Relaxed structures: Ge2Sb2Se2Te3

Biaxial strain was applied to Ge2Sb2Se2Te3 in the (001) plane. Positive strain is tensile. Indices refer to the conventional cell of the ordered crystal (Cm). The atoms and the rest of the lattice relaxed, so that the only stress is the imposed one.

Ge2Sb2Se2Te3 (Cm), unstable to distortion according to a learned potential, relaxed in PBE (VASP):
{"group": "Cm", "cell": {"a": 13.43, "b": 6.062, "c": 9.284, "beta": 132.79}, "sites": [["Ge", "2a", 0.0738, 0, 0.3595], ["Ge", "2a", 0.4928, 0, 0.9697], ["Sb", "2a", 0.1684, 0.5, 0.7694], ["Sb", "2a", 0.313, 0, 0.2074], ["Se", "2a", 0.0888, 0.5, 0.4024], ["Se", "2a", 0.4209, 0, 0.6342], ["Te", "2a", 0.0073, 0, 0.008], ["Te", "2a", 0.2205, 0, 0.8155], ["Te", "2a", 0.3145, 0.5, 0.2339]]}

Ge2Sb2Se2Te3 (Cm), +1.5% biaxial strain in the (001) plane, relaxed in PBE (VASP):
{"group": "Cm", "cell": {"a": 13.606, "b": 6.153, "c": 9.324, "beta": 133.15}, "sites": [["Ge", "2a", 0.0696, 0, 0.7845], ["Ge", "2a", 0.4932, 0, 0.0154], ["Sb", "2a", 0.1707, 0.5, 0.5669], ["Sb", "2a", 0.3147, 0, 0.4209], ["Se", "2a", 0.0838, 0.5, 0.7684], ["Se", "2a", 0.4259, 0, 0.2134], ["Te", "2a", 0.0059, 0, 0.0056], ["Te", "2a", 0.2225, 0, 0.6286], ["Te", "2a", 0.3137, 0.5, 0.3963]]}

Ge2Sb2Se2Te3 (Cm), +3% biaxial strain in the (001) plane, relaxed in PBE (VASP):
{"group": "Cm", "cell": {"a": 13.59, "b": 6.243, "c": 9.367, "beta": 132.55}, "sites": [["Ge", "2a", 0.0652, 0, 0.7807], ["Ge", "2a", 0.4933, 0, 0.015], ["Sb", "2a", 0.173, 0.5, 0.5664], ["Sb", "2a", 0.317, 0, 0.4245], ["Se", "2a", 0.0791, 0.5, 0.7621], ["Se", "2a", 0.4309, 0, 0.2192], ["Te", "2a", 0.004, 0, 0.0031], ["Te", "2a", 0.2247, 0, 0.6319], ["Te", "2a", 0.3128, 0.5, 0.3971]]}

Ge2Sb2Se2Te3 (Cm), +4.5% biaxial strain in the (001) plane, relaxed in PBE (VASP):
{"group": "Cm", "cell": {"a": 13.595, "b": 6.334, "c": 9.408, "beta": 131.94}, "sites": [["Ge", "2a", 0.0606, 0, 0.7763], ["Ge", "2a", 0.4936, 0, 0.0152], ["Sb", "2a", 0.1748, 0.5, 0.566], ["Sb", "2a", 0.3191, 0, 0.4283], ["Se", "2a", 0.0749, 0.5, 0.7562], ["Se", "2a", 0.4359, 0, 0.2248], ["Te", "2a", 0.0018, 0, 0.9997], ["Te", "2a", 0.2273, 0, 0.6359], ["Te", "2a", 0.3119, 0.5, 0.3975]]}

Ge2Sb2Se2Te3 (Cm), +4.5% biaxial strain in the (001) plane, other dimensions held, relaxed in PBE (VASP):
{"group": "Cm", "cell": {"a": 13.653, "b": 6.334, "c": 9.479, "beta": 132.37}, "sites": [["Ge", "2a", 0.0619, 0, 0.7779], ["Ge", "2a", 0.4938, 0, 0.0176], ["Sb", "2a", 0.174, 0.5, 0.5649], ["Sb", "2a", 0.3192, 0, 0.4303], ["Se", "2a", 0.0763, 0.5, 0.7561], ["Se", "2a", 0.4344, 0, 0.2221], ["Te", "2a", 0.0021, 0, 0.9977], ["Te", "2a", 0.227, 0, 0.6343], ["Te", "2a", 0.3114, 0.5, 0.3991]]}
